Relaxed structures: YScSi2O7

The Sc and Y atoms of YScSi2O7 were arranged in different patterns on the sites that they share. All patterns used one cell of 22 atoms with 4 of these sites, and the atoms and the lattice relaxed.

YScSi2O7 (C2), C2 order with 100% unlike pairs, relaxed in PBE (VASP):
{"group": "C2", "cell": {"a": 6.75, "b": 8.775, "c": 4.735, "beta": 101.88}, "sites": [["O", "2b", 0, 0.0366, 0.5], ["O", "4c", 0.1156, 0.4972, 0.2818], ["O", "4c", 0.215, 0.8427, 0.2247], ["O", "4c", 0.2464, 0.6484, 0.7898], ["Sc", "2a", 0, 0.6851, 0], ["Si", "4c", 0.2196, 0.0013, 0.4116], ["Y", "2a", 0, 0.2992, 0]]}
